Relaxed structures from a DFT study of N on O's site in HfO2 (Pca21)

They can include metastable forms and reference structures, such as a clean host or a free molecule. Learned potentials proposed many of the starting structures, and made any amorphous part.

A periodic cell (Hf32NO63, charge +1), relaxed in r2SCAN:
96
Lattice="10.4923 0 0 5.2462 -10.0601 0 5.2462 0 -10.1175" pbc="T T T"
Hf 10.68 -8.856 -10.109
Hf 15.913 -8.893 -10.099
Hf 13.295 -6.221 -10.079
Hf 15.918 -3.864 -10.052
Hf 8.047 -1.186 -10.089
O 14.55 -9.901 -8.853
O 11.888 -5.211 -8.88
O 9.272 -4.822 -8.866
O 6.666 -0.185 -8.861
O 11.938 -0.174 -8.852
O 19.803 -9.855 -8.85
O 17.172 -5.243 -8.814
O 14.547 -4.827 -8.693
O 13.86 -7.278 -8.376
O 8.57 -7.226 -8.358
O 11.148 -2.813 -8.387
O 13.845 -2.136 -8.359
O 11.227 -7.878 -8.322
O 16.458 -7.902 -8.321
O 5.982 -2.83 -8.328
O 8.556 -2.173 -8.283
Hf 12.834 -3.727 -7.695
Hf 12.951 -8.912 -7.608
Hf 18.219 -8.891 -7.592
Hf 15.566 -6.312 -7.563
Hf 10.303 -6.212 -7.627
Hf 5.086 -1.178 -7.605
Hf 10.315 -1.159 -7.563
Hf 7.665 -3.854 -7.544
O 13.166 -5.247 -6.383
O 9.071 -9.915 -6.317
O 14.334 -9.859 -6.326
N 11.677 -5.255 -6.26
O 6.183 -5.066 -6.325
O 9.035 -4.894 -6.297
O 6.444 -0.254 -6.323
O 11.698 -0.141 -6.32
O 12.361 -2.789 -5.862
O 4.487 -2.292 -5.862
O 12.41 -8.016 -5.821
O 7.118 -7.796 -5.848
O 9.766 -7.269 -5.832
O 14.957 -7.161 -5.752
O 9.78 -2.163 -5.789
O 7.205 -2.839 -5.725
Hf 10.663 -8.923 -5.092
Hf 15.916 -8.843 -5.064
Hf 13.274 -1.182 -5.065
Hf 8.094 -6.248 -4.993
Hf 10.68 -3.81 -5.012
Hf 8.072 -1.149 -5.045
Hf 5.495 -3.742 -4.895
Hf 13.09 -6.478 -4.752
O 14.573 -4.925 -3.916
O 9.308 -9.861 -3.782
O 14.554 -9.85 -3.79
O 6.759 -5.177 -3.774
O 6.654 -0.174 -3.776
O 11.937 -0.157 -3.803
O 11.938 -5.135 -3.68
O 9.348 -4.84 -3.732
O 11.39 -7.715 -3.444
O 6.034 -7.837 -3.299
O 8.679 -7.236 -3.264
O 11.267 -2.778 -3.273
O 3.406 -2.205 -3.32
O 8.611 -2.156 -3.243
O 13.929 -7.276 -3.08
O 6.022 -2.831 -3.147
Hf 7.72 -8.887 -2.518
Hf 12.958 -8.941 -2.48
Hf 5.145 -6.182 -2.541
Hf 10.372 -6.182 -2.482
Hf 7.782 -3.842 -2.466
Hf 12.971 -3.805 -2.489
Hf 10.35 -1.151 -2.517
Hf 5.071 -1.145 -2.501
O 9.091 -9.878 -1.254
O 14.347 -9.862 -1.254
O 6.491 -5.208 -1.274
O 3.865 -4.833 -1.313
O 1.227 -0.165 -1.267
O 6.461 -0.183 -1.254
O 11.723 -5.203 -1.207
O 9.108 -4.85 -1.181
O 7.183 -7.865 -0.747
O 12.397 -7.88 -0.747
O 4.59 -7.16 -0.685
O 9.807 -7.221 -0.743
O 7.19 -2.863 -0.672
O 1.915 -2.848 -0.718
O 4.523 -2.184 -0.749
O 9.806 -2.186 -0.737
Hf 13.303 -6.198 -0.007
Hf 5.404 -3.874 -0.038
Hf 8.067 -1.165 0

A periodic cell (Hf32NO63, charge +3), relaxed in r2SCAN:
96
Lattice="10.4923 0 0 5.2462 -10.0601 0 5.2462 0 -10.1175" pbc="T T T"
Hf 15.899 -8.861 -10.108
Hf 13.294 -6.188 -10.079
Hf 10.661 -3.818 -10.087
Hf 15.902 -3.842 -10.11
O 14.51 -9.866 -8.884
O 9.232 -4.787 -8.894
O 6.645 -0.208 -8.875
O 11.893 -0.165 -8.865
O 19.77 -9.851 -8.847
O 17.133 -5.214 -8.837
O 14.523 -4.811 -8.825
O 11.892 -5.194 -8.69
O 11.213 -7.904 -8.368
O 13.847 -7.223 -8.351
O 16.431 -7.881 -8.281
O 8.55 -7.208 -8.318
O 5.954 -2.837 -8.313
O 11.227 -2.803 -8.339
O 8.578 -2.153 -8.306
O 13.839 -2.126 -8.334
Hf 10.23 -6.232 -7.78
Hf 12.966 -8.92 -7.708
Hf 18.175 -8.897 -7.586
Hf 7.689 -3.837 -7.587
Hf 12.999 -3.743 -7.61
Hf 5.091 -1.148 -7.607
Hf 10.32 -1.141 -7.623
Hf 15.53 -6.204 -7.544
O 9.084 -9.868 -6.291
O 14.298 -9.783 -6.341
O 6.417 -5.176 -6.287
O 9.168 -4.897 -6.331
O 14.135 -4.921 -6.305
O 11.712 -0.19 -6.327
O 6.469 -0.143 -6.323
O 12.345 -7.723 -5.957
N 11.473 -6.586 -6.026
O 7.263 -7.851 -5.778
O 12.285 -2.991 -5.783
O 7.164 -2.831 -5.789
O 4.473 -2.223 -5.846
O 9.772 -2.082 -5.84
O 10.138 -7.152 -5.746
O 15.046 -7.201 -5.722
Hf 13.25 -1.23 -5.06
Hf 8.058 -1.133 -5.104
Hf 10.62 -9.069 -4.964
Hf 15.945 -8.871 -5.045
Hf 8.009 -6.135 -5.013
Hf 5.429 -3.81 -5.019
Hf 13.361 -6.185 -4.848
Hf 10.492 -3.591 -4.775
O 9.282 -9.957 -3.781
O 14.513 -9.85 -3.802
O 11.914 -5.068 -3.83
O 14.603 -4.863 -3.762
O 6.662 -0.201 -3.797
O 11.924 -0.175 -3.797
O 6.709 -5.209 -3.742
O 9.28 -4.885 -3.746
O 11.283 -7.846 -3.355
O 8.733 -2.298 -3.429
O 8.648 -7.271 -3.347
O 6.006 -2.837 -3.258
O 3.367 -2.224 -3.304
O 5.971 -7.875 -3.243
O 11.261 -2.743 -3.152
O 13.86 -7.19 -3.144
Hf 7.708 -8.875 -2.516
Hf 12.931 -8.882 -2.497
Hf 10.332 -6.229 -2.516
Hf 7.724 -3.833 -2.48
Hf 12.983 -3.838 -2.483
Hf 5.074 -1.209 -2.478
Hf 10.321 -1.078 -2.486
Hf 5.134 -6.204 -2.441
O 9.076 -9.883 -1.273
O 14.32 -9.845 -1.265
O 11.7 -5.215 -1.279
O 3.841 -4.838 -1.266
O 1.216 -0.168 -1.264
O 6.451 -0.161 -1.272
O 6.474 -5.188 -1.179
O 9.086 -4.84 -1.241
O 9.758 -7.208 -0.763
O 7.155 -7.85 -0.748
O 12.377 -7.862 -0.74
O 1.917 -2.869 -0.694
O 7.153 -2.804 -0.745
O 4.519 -2.187 -0.735
O 9.758 -2.158 -0.749
O 4.543 -7.16 -0.642
Hf 5.413 -8.868 -0.004
Hf 13.234 -6.165 -0.025
Hf 2.781 -1.185 -0.005
Hf 8.034 -1.133 -0.001

A periodic cell (Hf32NO63, atomic moments summing to 0.8 μB), relaxed in r2SCAN:
96
Lattice="10.4923 0 0 5.2462 -10.0601 0 5.2462 0 -10.1175" pbc="T T T"
Hf 10.666 -8.887 -10.105
Hf 15.906 -8.884 -10.112
Hf 13.287 -6.198 -10.09
Hf 10.662 -3.843 -10.091
Hf 8.038 -1.176 -10.112
O 14.527 -9.871 -8.853
O 19.779 -9.879 -8.854
O 17.151 -5.217 -8.862
O 9.273 -4.839 -8.857
O 14.537 -4.841 -8.856
O 11.906 -0.186 -8.852
O 11.91 -5.211 -8.78
O 6.665 -0.19 -8.849
O 11.195 -7.904 -8.291
O 16.435 -7.894 -8.306
O 8.54 -7.22 -8.321
O 13.82 -7.2 -8.29
O 5.951 -2.855 -8.315
O 11.203 -2.846 -8.297
O 8.577 -2.176 -8.309
O 13.827 -2.161 -8.31
Hf 12.945 -8.887 -7.571
Hf 18.184 -8.892 -7.58
Hf 10.286 -6.225 -7.597
Hf 15.58 -6.197 -7.592
Hf 7.695 -3.857 -7.585
Hf 12.976 -3.808 -7.553
Hf 5.085 -1.169 -7.582
Hf 10.317 -1.163 -7.585
O 9.08 -9.871 -6.323
O 14.327 -9.877 -6.323
N 11.72 -5.315 -6.313
O 6.459 -5.221 -6.319
O 9.059 -4.845 -6.321
O 14.36 -4.826 -6.325
O 6.454 -0.201 -6.321
O 11.698 -0.188 -6.318
O 7.168 -7.892 -5.771
O 9.783 -7.206 -5.766
O 15.051 -7.209 -5.788
O 7.16 -2.855 -5.777
O 12.406 -2.837 -5.774
O 4.537 -2.176 -5.78
O 9.777 -2.166 -5.786
O 12.444 -7.948 -5.723
Hf 13.333 -6.221 -5.066
Hf 5.423 -3.855 -5.053
Hf 10.64 -3.832 -5.06
Hf 8.036 -1.17 -5.051
Hf 10.672 -8.888 -5.047
Hf 15.914 -8.889 -5.048
Hf 8.035 -6.202 -5.046
Hf 13.295 -1.16 -5.046
O 9.286 -9.875 -3.79
O 14.532 -9.878 -3.795
O 6.659 -5.217 -3.777
O 11.89 -5.236 -3.844
O 9.279 -4.839 -3.794
O 14.53 -4.846 -3.795
O 6.658 -0.196 -3.787
O 11.912 -0.186 -3.788
O 5.952 -7.885 -3.241
O 11.189 -7.896 -3.232
O 8.57 -7.202 -3.239
O 13.83 -7.204 -3.218
O 5.95 -2.859 -3.24
O 11.2 -2.858 -3.249
O 3.331 -2.178 -3.245
O 8.575 -2.176 -3.246
Hf 7.694 -8.882 -2.514
Hf 12.94 -8.883 -2.523
Hf 5.075 -6.2 -2.508
Hf 10.312 -6.204 -2.532
Hf 7.694 -3.851 -2.511
Hf 12.94 -3.863 -2.54
Hf 5.076 -1.174 -2.52
Hf 10.32 -1.174 -2.522
O 9.075 -9.874 -1.262
O 14.322 -9.868 -1.265
O 11.697 -5.216 -1.289
O 3.826 -4.838 -1.269
O 9.072 -4.844 -1.263
O 1.205 -0.187 -1.26
O 6.453 -0.191 -1.259
O 6.451 -5.217 -1.224
O 7.164 -7.885 -0.705
O 12.403 -7.887 -0.719
O 4.543 -7.198 -0.701
O 9.778 -7.196 -0.708
O 1.917 -2.858 -0.73
O 7.164 -2.853 -0.709
O 4.542 -2.172 -0.71
O 9.783 -2.173 -0.722
Hf 13.284 -6.205 -0.003
Hf 10.663 -3.857 -0.004
Hf 8.039 -1.163 0

A periodic cell (Hf32NO63, charge +2, atomic moments summing to 0.8 μB), relaxed in r2SCAN:
96
Lattice="10.4923 0 0 5.2462 -10.0601 0 5.2462 0 -10.1175" pbc="T T T"
Hf 10.682 -8.854 -10.11
Hf 15.905 -8.89 -10.104
Hf 13.287 -6.214 -10.059
Hf 15.921 -3.865 -10.069
Hf 8.037 -1.191 -10.097
O 14.535 -9.889 -8.86
O 19.792 -9.842 -8.851
O 9.247 -4.822 -8.873
O 6.659 -0.184 -8.863
O 11.919 -0.183 -8.855
O 11.868 -5.211 -8.827
O 17.157 -5.248 -8.835
O 14.538 -4.816 -8.674
O 13.864 -7.261 -8.352
O 11.153 -2.817 -8.357
O 13.844 -2.111 -8.359
O 11.223 -7.882 -8.304
O 16.462 -7.91 -8.318
O 8.569 -7.215 -8.349
O 5.983 -2.828 -8.343
O 8.56 -2.169 -8.282
Hf 12.859 -3.683 -7.706
Hf 12.953 -8.912 -7.61
Hf 18.212 -8.912 -7.595
Hf 10.225 -6.254 -7.646
Hf 15.588 -6.31 -7.568
Hf 7.659 -3.848 -7.559
Hf 5.097 -1.172 -7.61
Hf 10.306 -1.138 -7.58
O 13.182 -5.253 -6.371
O 9.08 -9.918 -6.318
O 14.342 -9.858 -6.332
N 11.818 -5.315 -6.268
O 6.225 -5.085 -6.318
O 9.071 -4.872 -6.302
O 6.446 -0.255 -6.323
O 11.711 -0.154 -6.327
O 12.356 -2.824 -5.854
O 4.481 -2.315 -5.875
O 12.424 -8.032 -5.806
O 7.129 -7.802 -5.849
O 9.776 -7.246 -5.832
O 9.782 -2.138 -5.773
O 14.971 -7.167 -5.743
O 7.206 -2.838 -5.73
Hf 10.659 -8.926 -5.093
Hf 15.931 -8.855 -5.059
Hf 13.281 -1.186 -5.066
Hf 8.077 -6.231 -5
Hf 10.63 -3.756 -4.998
Hf 8.056 -1.133 -5.043
Hf 5.509 -3.749 -4.898
Hf 13.144 -6.537 -4.713
O 14.569 -4.938 -3.933
O 9.302 -9.867 -3.787
O 14.542 -9.841 -3.793
O 6.758 -5.177 -3.756
O 11.923 -5.136 -3.774
O 6.641 -0.177 -3.777
O 11.934 -0.165 -3.805
O 9.335 -4.822 -3.732
O 11.411 -7.711 -3.444
O 6.034 -7.839 -3.293
O 8.678 -7.235 -3.28
O 11.241 -2.784 -3.285
O 3.4 -2.214 -3.324
O 8.603 -2.147 -3.237
O 6.013 -2.837 -3.146
O 13.936 -7.275 -3.037
Hf 12.953 -8.957 -2.466
Hf 7.72 -8.887 -2.518
Hf 5.164 -6.177 -2.523
Hf 10.353 -6.186 -2.495
Hf 12.965 -3.825 -2.523
Hf 5.064 -1.149 -2.498
Hf 10.344 -1.139 -2.515
Hf 7.778 -3.828 -2.447
O 9.09 -9.881 -1.261
O 14.356 -9.857 -1.254
O 11.73 -5.21 -1.255
O 3.866 -4.824 -1.327
O 1.229 -0.162 -1.271
O 6.464 -0.187 -1.258
O 6.492 -5.202 -1.246
O 9.11 -4.85 -1.173
O 7.183 -7.86 -0.737
O 12.396 -7.89 -0.733
O 9.801 -7.217 -0.747
O 4.595 -7.143 -0.658
O 1.91 -2.854 -0.744
O 4.521 -2.179 -0.738
O 9.796 -2.185 -0.739
O 7.187 -2.864 -0.646
Hf 13.292 -6.19 -0.037
Hf 5.393 -3.864 -0.024
Hf 8.064 -1.152 -0.008

A periodic cell (Hf32NO63, charge +5), relaxed in r2SCAN:
96
Lattice="10.4923 0 0 5.2462 -10.0601 0 5.2462 0 -10.1175" pbc="T T T"
Hf 10.656 -8.89 -10.098
Hf 15.924 -8.884 -10.089
Hf 10.678 -3.805 -10.08
Hf 8.022 -1.099 -10.065
Hf 13.279 -1.13 -10.114
Hf 13.245 -6.197 -10.011
O 14.491 -9.822 -8.853
O 17.095 -5.218 -8.928
O 9.192 -4.753 -8.904
O 11.889 -0.15 -8.859
O 19.765 -9.843 -8.837
O 14.499 -4.795 -8.829
O 6.644 -0.166 -8.837
O 11.86 -5.167 -8.644
O 11.235 -2.756 -8.379
O 11.199 -7.852 -8.32
O 16.439 -7.873 -8.285
O 8.521 -7.179 -8.323
O 5.922 -2.846 -8.305
O 8.599 -2.128 -8.328
O 13.84 -2.108 -8.325
O 13.823 -7.163 -8.246
Hf 10.165 -6.171 -7.815
Hf 12.949 -8.867 -7.656
Hf 18.176 -8.885 -7.569
Hf 15.587 -6.164 -7.605
Hf 7.663 -3.805 -7.628
Hf 13.011 -3.714 -7.59
Hf 5.097 -1.135 -7.588
Hf 10.325 -1.115 -7.617
O 9.09 -9.851 -6.281
O 14.295 -9.735 -6.309
O 6.472 -5.178 -6.311
O 9.18 -4.865 -6.329
O 14.291 -4.833 -6.302
O 11.719 -0.185 -6.321
O 6.48 -0.07 -6.302
N 11.279 -6.512 -5.925
O 9.762 -2.048 -5.869
O 12.243 -7.545 -5.805
O 15.106 -7.219 -5.756
O 12.276 -2.982 -5.795
O 7.168 -2.795 -5.832
O 4.499 -2.179 -5.839
O 7.268 -7.862 -5.745
O 10.018 -7.163 -5.685
Hf 13.255 -1.239 -5.085
Hf 8.06 -1.105 -5.106
Hf 15.971 -8.925 -5.016
Hf 8.006 -6.133 -4.998
O 11.608 -5.577 -4.952
Hf 5.47 -3.77 -5.043
Hf 10.606 -9.07 -4.918
Hf 13.691 -6.183 -4.877
Hf 10.423 -3.575 -4.834
O 9.265 -9.94 -3.756
O 14.531 -9.904 -3.782
O 6.672 -0.199 -3.786
O 11.913 -0.233 -3.786
O 6.718 -5.202 -3.727
O 9.333 -4.935 -3.715
O 14.627 -4.836 -3.717
O 8.823 -2.377 -3.504
O 3.421 -2.193 -3.374
O 11.226 -7.891 -3.259
O 8.594 -7.285 -3.286
O 6.066 -2.808 -3.285
O 5.968 -7.911 -3.22
O 11.364 -2.929 -3.171
O 13.885 -7.201 -3.148
Hf 7.689 -8.915 -2.491
Hf 12.947 -8.897 -2.49
Hf 7.749 -3.84 -2.476
Hf 5.101 -1.195 -2.504
Hf 10.348 -1.167 -2.498
Hf 10.232 -6.33 -2.401
Hf 5.176 -6.234 -2.382
Hf 13.172 -3.59 -2.193
O 11.762 -5.165 -1.502
O 14.344 -9.879 -1.268
O 6.466 -0.191 -1.255
O 9.115 -9.895 -1.242
O 3.887 -4.907 -1.23
O 9.057 -4.88 -1.205
O 1.224 -0.209 -1.245
O 6.484 -5.194 -1.14
O 4.335 -2.352 -0.927
O 12.364 -7.867 -0.755
O 7.107 -2.785 -0.767
O 9.712 -2.213 -0.8
O 7.155 -7.874 -0.715
O 4.543 -7.189 -0.614
O 9.739 -7.199 -0.643
O 1.852 -2.811 -0.564
Hf 13.227 -6.196 -0.057
Hf 10.606 -3.868 -0.022

A periodic cell (Hf32NO63, charge +4, atomic moments summing to 0.8 μB), relaxed in r2SCAN:
96
Lattice="10.4923 0 0 5.2462 -10.0601 0 5.2462 0 -10.1175" pbc="T T T"
Hf 10.66 -8.863 -10.102
Hf 15.896 -8.866 -10.114
Hf 13.293 -6.184 -10.072
Hf 10.673 -3.796 -10.097
O 14.496 -9.849 -8.877
O 17.118 -5.209 -8.859
O 9.202 -4.752 -8.927
O 6.642 -0.187 -8.868
O 11.884 -0.161 -8.868
O 19.764 -9.836 -8.837
O 14.515 -4.805 -8.836
O 11.873 -5.191 -8.675
O 11.205 -7.883 -8.322
O 16.429 -7.876 -8.294
O 8.532 -7.187 -8.328
O 13.831 -7.201 -8.316
O 5.952 -2.827 -8.323
O 11.23 -2.796 -8.346
O 8.571 -2.138 -8.3
O 13.842 -2.111 -8.33
Hf 10.177 -6.178 -7.86
Hf 12.979 -8.918 -7.705
Hf 18.165 -8.895 -7.587
Hf 15.549 -6.19 -7.57
Hf 7.673 -3.821 -7.604
Hf 13.005 -3.726 -7.618
Hf 5.091 -1.134 -7.606
Hf 10.319 -1.136 -7.63
O 9.183 -4.937 -6.359
O 9.08 -9.863 -6.278
O 14.304 -9.768 -6.333
O 6.429 -5.174 -6.293
O 14.191 -4.877 -6.307
O 11.713 -0.192 -6.328
O 6.482 -0.122 -6.319
N 11.357 -6.684 -6.01
O 9.778 -2.085 -5.851
O 7.25 -7.85 -5.786
O 12.29 -7.665 -5.84
O 10.128 -7.216 -5.757
O 12.292 -2.996 -5.792
O 7.178 -2.831 -5.795
O 4.495 -2.193 -5.834
O 15.051 -7.205 -5.735
Hf 13.244 -1.245 -5.058
Hf 8.074 -1.131 -5.103
Hf 15.955 -8.885 -5.04
Hf 7.979 -6.13 -5.011
Hf 5.456 -3.781 -5.026
Hf 10.605 -9.145 -4.913
Hf 13.527 -6.14 -4.825
Hf 10.491 -3.597 -4.783
O 11.928 -5.123 -3.934
O 9.262 -9.997 -3.752
O 14.513 -9.855 -3.798
O 9.286 -4.903 -3.762
O 6.665 -0.232 -3.787
O 11.919 -0.186 -3.794
O 6.719 -5.206 -3.731
O 14.656 -4.86 -3.745
O 8.651 -7.296 -3.379
O 8.748 -2.307 -3.442
O 11.253 -7.891 -3.33
O 6.018 -2.838 -3.253
O 3.372 -2.254 -3.309
O 5.977 -7.878 -3.243
O 11.26 -2.77 -3.158
O 13.883 -7.188 -3.128
Hf 7.704 -8.884 -2.504
Hf 12.933 -8.886 -2.496
Hf 10.317 -6.254 -2.518
Hf 7.738 -3.828 -2.48
Hf 12.972 -3.85 -2.495
Hf 5.075 -1.234 -2.455
Hf 10.324 -1.086 -2.484
Hf 5.168 -6.216 -2.4
O 9.074 -9.884 -1.261
O 14.329 -9.835 -1.26
O 11.694 -5.217 -1.319
O 3.84 -4.84 -1.282
O 1.213 -0.167 -1.255
O 6.457 -0.162 -1.27
O 6.488 -5.18 -1.163
O 9.089 -4.847 -1.248
O 12.371 -7.86 -0.751
O 9.742 -7.209 -0.759
O 7.154 -2.792 -0.75
O 9.752 -2.158 -0.756
O 7.142 -7.839 -0.747
O 1.918 -2.873 -0.71
O 4.511 -2.18 -0.719
O 4.55 -7.137 -0.598
Hf 13.212 -6.16 -0.053
Hf 10.65 -3.837 -0.012
Hf 2.768 -1.184 -0.003
Hf 8.036 -1.122 -0.001

A periodic cell (Hf32NO63, charge +5), relaxed in r2SCAN:
96
Lattice="10.4923 0 0 5.2462 -10.0601 0 5.2462 0 -10.1175" pbc="T T T"
Hf 15.949 -8.919 -10.111
Hf 10.699 -3.934 -10.103
Hf 15.864 -3.82 -10.113
Hf 8.178 -1.278 -10.108
N 9.736 -7.605 -8.965
O 19.825 -9.855 -8.851
O 9.209 -4.9 -8.86
O 14.51 -4.875 -8.86
O 14.635 -9.945 -8.833
O 11.892 -5.359 -8.802
O 17.087 -5.224 -8.846
O 11.932 -0.279 -8.837
O 6.713 -0.056 -8.837
O 8.605 -7.27 -8.414
O 13.831 -7.292 -8.363
O 16.549 -7.886 -8.328
O 11.203 -2.993 -8.286
O 5.971 -2.824 -8.328
O 8.615 -2.178 -8.267
O 13.856 -2.162 -8.335
Hf 15.559 -6.229 -7.569
Hf 7.665 -3.838 -7.605
Hf 13.017 -3.842 -7.576
Hf 10.383 -1.28 -7.558
Hf 18.095 -9.071 -7.479
Hf 13.168 -8.991 -7.506
Hf 5.105 -1.192 -7.531
Hf 10.395 -5.896 -7.375
O 9.108 -9.888 -6.306
O 14.402 -9.92 -6.286
O 6.493 -5.244 -6.343
O 14.345 -4.886 -6.331
O 9.125 -4.771 -6.316
O 6.518 -0.17 -6.334
O 11.72 -0.207 -6.299
O 11.762 -5.112 -6.233
O 12.343 -7.786 -6.009
O 9.776 -7.213 -5.942
O 7.168 -7.893 -5.789
O 15.02 -7.253 -5.784
O 7.187 -2.864 -5.809
O 12.454 -2.811 -5.798
O 4.575 -2.182 -5.793
O 9.834 -2.159 -5.717
Hf 10.696 -8.887 -5.082
Hf 8.065 -6.218 -5.07
Hf 5.462 -3.848 -5.086
Hf 15.945 -8.882 -4.988
Hf 13.308 -6.216 -5.029
Hf 10.728 -3.779 -4.952
Hf 8.056 -1.217 -5.033
Hf 13.342 -1.196 -5.002
O 9.349 -9.869 -3.782
O 14.535 -9.882 -3.8
O 6.694 -5.237 -3.817
O 11.978 -5.204 -3.757
O 9.319 -4.866 -3.806
O 14.575 -4.816 -3.835
O 6.686 -0.183 -3.81
O 11.953 -0.167 -3.794
O 11.3 -7.836 -3.37
O 8.625 -7.243 -3.317
O 6.011 -2.873 -3.269
O 5.997 -7.909 -3.175
O 13.927 -7.212 -3.232
O 11.291 -2.85 -3.208
O 3.393 -2.173 -3.232
O 8.628 -2.21 -3.245
Hf 5.18 -6.121 -2.687
Hf 12.976 -8.885 -2.564
Hf 10.334 -6.218 -2.565
Hf 10.339 -1.196 -2.6
Hf 7.809 -8.922 -2.543
Hf 7.733 -3.872 -2.52
Hf 13.015 -3.844 -2.515
Hf 5.148 -1.186 -2.536
O 14.445 -9.83 -1.298
O 6.457 -5.302 -1.257
O 11.644 -5.183 -1.288
O 3.875 -5.041 -1.309
O 9.083 -4.866 -1.267
O 1.38 -0.419 -1.326
O 6.541 -0.185 -1.264
O 9.155 -9.912 -1.242
O 12.466 -7.845 -0.76
O 9.779 -7.269 -0.781
O 7.073 -7.964 -0.667
O 7.192 -2.911 -0.693
O 4.586 -2.266 -0.742
O 9.828 -2.123 -0.734
O 2.016 -2.991 -0.623
Hf 5.609 -9.273 -0.164
O 4.486 -7.303 -0.096
Hf 13.042 -6.041 -0.103
Hf 8.082 -6.25 -0.009
Hf 8.057 -1.207 -0.025

A periodic cell (Hf32NO63, charge +4, atomic moments summing to 0.8 μB), relaxed in r2SCAN:
96
Lattice="10.4923 0 0 5.2462 -10.0601 0 5.2462 0 -10.1175" pbc="T T T"
Hf 15.866 -3.865 -10.114
Hf 7.997 -1.189 -10.085
Hf 13.27 -1.185 -10.094
O 11.873 -9.996 -8.867
O 11.803 -5.28 -8.871
O 9.15 -4.654 -8.895
O 14.599 -9.901 -8.838
O 19.802 -9.82 -8.843
O 17.109 -5.205 -8.824
O 14.468 -4.867 -8.848
O 11.932 -0.174 -8.836
O 16.485 -7.837 -8.337
O 13.731 -7.258 -8.333
O 8.765 -7.188 -8.33
O 11.175 -2.904 -8.321
O 5.932 -2.781 -8.33
O 13.811 -2.147 -8.281
O 8.499 -2.052 -8.211
Hf 10.19 -5.852 -7.666
Hf 13.183 -9.043 -7.628
Hf 18.198 -8.86 -7.582
Hf 15.544 -6.191 -7.575
Hf 7.598 -3.778 -7.581
Hf 12.934 -3.843 -7.593
Hf 10.389 -1.211 -7.566
Hf 5.046 -1.132 -7.555
N 11.293 -7.603 -6.774
O 14.392 -9.886 -6.289
O 9.08 -9.846 -6.274
O 6.381 -5.18 -6.303
O 11.674 -5.164 -6.311
O 9.025 -4.91 -6.316
O 14.316 -4.78 -6.309
O 6.532 -0.185 -6.316
O 11.721 -0.151 -6.316
O 10.178 -7.405 -6.028
O 12.354 -7.794 -5.947
O 7.217 -7.82 -5.816
O 14.967 -7.222 -5.801
O 12.402 -2.84 -5.797
O 9.794 -2.203 -5.785
O 7.152 -2.876 -5.733
O 4.559 -2.098 -5.744
Hf 8.084 -1.216 -5.05
Hf 15.94 -8.87 -5.026
Hf 7.887 -6.119 -4.975
Hf 13.357 -6.058 -4.993
Hf 5.385 -3.789 -5.025
Hf 10.67 -3.838 -4.999
Hf 13.247 -1.193 -5.031
Hf 10.624 -9.177 -4.87
O 14.536 -9.874 -3.799
O 6.623 -5.195 -3.768
O 11.902 -5.22 -3.77
O 9.264 -4.877 -3.805
O 14.521 -4.843 -3.782
O 6.668 -0.253 -3.771
O 11.918 -0.16 -3.783
O 9.265 -9.967 -3.701
O 8.628 -7.28 -3.39
O 11.219 -7.917 -3.329
O 13.828 -7.223 -3.297
O 11.203 -2.859 -3.251
O 8.584 -2.198 -3.266
O 5.983 -7.857 -3.249
O 5.932 -2.883 -3.185
O 3.316 -2.221 -3.24
Hf 7.702 -8.885 -2.489
Hf 12.94 -8.88 -2.527
Hf 5.055 -6.22 -2.491
Hf 10.317 -6.227 -2.539
Hf 12.921 -3.852 -2.474
Hf 7.703 -3.844 -2.497
Hf 10.304 -1.202 -2.546
Hf 5.041 -1.254 -2.42
O 14.307 -9.89 -1.28
O 6.461 -5.229 -1.27
O 3.817 -4.874 -1.262
O 9.074 -4.862 -1.274
O 1.183 -0.233 -1.283
O 6.441 -0.187 -1.252
O 9.033 -9.892 -1.21
O 11.667 -5.231 -1.246
O 12.389 -7.867 -0.756
O 9.721 -7.254 -0.789
O 7.074 -7.894 -0.691
O 4.506 -7.217 -0.719
O 1.886 -2.866 -0.69
O 7.133 -2.849 -0.709
O 4.475 -2.184 -0.662
O 9.753 -2.181 -0.73
Hf 5.32 -8.981 -0.165
Hf 5.412 -3.857 -0.051
Hf 10.676 -8.887 -0.011
Hf 8.023 -6.223 -0.024
Hf 13.232 -6.187 -0.001
